Computed properties of TaNbAsP (Pmn21)

This crystal was modelled from Nb2AsP (Imm2; itself made from NbP by substitution) by making a 2 + 2 superlattice of Nb and Ta (100) planes ({100} on the underlying tetragonal axes).

The geometry is from PBE (GPAW, 450 eV cutoff) under symmetry constraints. Values from the machine-learned potential PET-OMat-S follow a separate relaxation.

Computing times, on virtual CPUs of a shared server
Method | k-points | One run
PBE (GPAW) | 9×4×3 | 2.4 min on 8 CPUs
PET-OMat-S | n/a | under 1 s on 1 CPU
One run is the wall time to compute the 16-atom cell from scratch, at fixed geometry with those k-points, plus any analysis of its bands, orbitals and charges, which differs between methods.

The density of states is a broadened average over interpolated bands, and can be 20% or more from the value at the Fermi level itself. The formation energy's elemental references include orthorhombic P.

Method | Formation energy (eV/atom) | Volume per atom (Å³) | Bulk modulus (GPa) | Density of states within 0.4 eV of E_F (states/eV per atom)
PBE | −0.804 | 16.79 | n/a | 0.25
PET-OMat-S | −0.767 | 16.88 | 181 | n/a

It has no band gap in PBE, and the states at the Fermi level are mainly Nb d and Ta d.

At 0 K, PET-OMat-S finds no imaginary vibration in a supercell of 32 atoms.

The crystal is orthorhombic, Pmn21 (No. 31), with a = 3.428 Å, b = 6.758 Å, c = 11.600 Å. Its sites are P 2a (0, 0.875, 0.9174), 2a (0, 0.375, 0.9178); As 2a (0, 0.126, 0.1669), 2a (0, 0.624, 0.1672); Ta 2a (0, 0.876, 0.4949), 2a (0, 0.125, 0.7550); Nb 2a (0, 0.375, 0.4957), 2a (0, 0.624, 0.7545).